Relaxed structures: CuSn2

The outermost plane of Sn on both faces of a (001) film of CuSn2 was replaced by Al, In or Sb. The film has 12 atoms in its cell. They relaxed, at the in-plane lattice that an earlier step gave it.

A (001) film of CuSn2, about 12 Å thick, relaxed in PBEsol:
12
Lattice="5.3327 0 0 0 4.0081 0 0 0 23.1545" pbc="T T F"
Sn 2.08 1.002 6.534
Sn 4.638 3.006 7.402
Cu 1.923 3.006 8.405
Cu 3.376 1.002 8.945
Sn 0.65 1.002 9.721
Sn 3.331 3.006 10.804
Sn 0.665 3.006 12.351
Sn 3.316 1.002 13.434
Cu 0.71 1.002 14.21
Cu 4.589 3.006 14.749
Sn 1.972 3.006 15.753
Sn 4.746 1.002 16.62

A (001) film of CuSn2, about 12 Å thick, relaxed in r2SCAN:
12
Lattice="5.3327 0 0 0 4.0081 0 0 0 23.1545" pbc="T T F"
Sn 2.419 1.002 6.411
Sn 4.607 3.006 7.383
Cu 1.847 3.006 8.277
Cu 3.308 1.002 8.98
Sn 0.605 1.002 9.672
Sn 3.212 3.006 10.806
Sn 0.546 3.006 12.349
Sn 3.272 1.002 13.483
Cu 0.641 1.002 14.175
Cu 4.514 3.006 14.878
Sn 1.941 3.006 15.772
Sn 5.085 1.002 16.744

A (001) film of CuSn2, about 12 Å thick, with Al for the outermost Sn, relaxed in PBEsol:
12
Lattice="5.3327 0 0 0 4.0081 0 0 0 23.0865" pbc="T T F"
Al 1.553 1.002 6.99
Sn 4.769 3.006 7.288
Cu 2.045 3.006 8.373
Cu 3.498 1.002 8.754
Sn 0.692 1.002 9.835
Sn 3.441 3.006 10.723
Sn 0.775 3.006 12.363
Sn 3.358 1.002 13.252
Cu 0.832 1.002 14.333
Cu 4.712 3.006 14.713
Sn 2.103 3.006 15.798
Al 4.219 1.002 16.097

A (001) film of CuSn2, about 12 Å thick, with Al for the outermost Sn, relaxed in r2SCAN:
12
Lattice="5.3327 0 0 0 4.0081 0 0 0 23.0865" pbc="T T F"
Al 1.489 1.002 7.004
Sn 4.789 3.006 7.193
Cu 2.075 3.006 8.346
Cu 3.522 1.002 8.711
Sn 0.693 1.002 9.807
Sn 3.43 3.006 10.731
Sn 0.763 3.006 12.356
Sn 3.359 1.002 13.28
Cu 0.856 1.002 14.375
Cu 4.742 3.006 14.741
Sn 2.123 3.006 15.893
Al 4.155 1.002 16.083

A (001) film of CuSn2, about 12 Å thick, with In for the outermost Sn, relaxed in PBEsol:
12
Lattice="5.3327 0 0 0 4.0081 0 0 0 23.0865" pbc="T T F"
In 1.84 1.002 6.387
Sn 4.672 3.006 7.458
Cu 1.962 3.006 8.397
Cu 3.413 1.002 8.876
Sn 0.691 1.002 9.722
Sn 3.42 3.006 10.745
Sn 0.753 3.006 12.341
Sn 3.357 1.002 13.365
Cu 0.747 1.002 14.21
Cu 4.629 3.006 14.689
Sn 2.005 3.006 15.629
In 4.506 1.002 16.699

A (001) film of CuSn2, about 12 Å thick, with In for the outermost Sn, relaxed in r2SCAN:
12
Lattice="5.3327 0 0 0 4.0081 0 0 0 23.0865" pbc="T T F"
In 1.862 1.002 6.26
Sn 4.673 3.006 7.433
Cu 1.97 3.006 8.348
Cu 3.411 1.002 8.857
Sn 0.694 1.002 9.654
Sn 3.389 3.006 10.749
Sn 0.722 3.006 12.337
Sn 3.36 1.002 13.432
Cu 0.745 1.002 14.23
Cu 4.636 3.006 14.739
Sn 2.006 3.006 15.654
In 4.528 1.002 16.826

A (001) film of CuSn2, about 12 Å thick, with Sb for the outermost Sn, relaxed in PBEsol:
12
Lattice="5.3327 0 0 0 4.0081 0 0 0 23.0865" pbc="T T F"
Sb 2.252 1.002 6.621
Sn 4.62 3.006 7.322
Cu 1.887 3.006 8.339
Cu 3.357 1.002 8.989
Sn 0.615 1.002 9.697
Sn 3.266 3.006 10.756
Sn 0.599 3.006 12.331
Sn 3.282 1.002 13.39
Cu 0.691 1.002 14.097
Cu 4.553 3.006 14.748
Sn 1.954 3.006 15.765
Sb 4.919 1.002 16.465

A (001) film of CuSn2, about 12 Å thick, with Sb for the outermost Sn, relaxed in r2SCAN:
12
Lattice="5.3327 0 0 0 4.0081 0 0 0 23.0865" pbc="T T F"
Sb 2.382 1.002 6.543
Sn 4.608 3.006 7.279
Cu 1.86 3.006 8.259
Cu 3.338 1.002 8.99
Sn 0.607 1.002 9.656
Sn 3.202 3.006 10.761
Sn 0.536 3.006 12.326
Sn 3.274 1.002 13.431
Cu 0.672 1.002 14.096
Cu 4.526 3.006 14.828
Sn 1.942 3.006 15.807
Sb 5.048 1.002 16.543
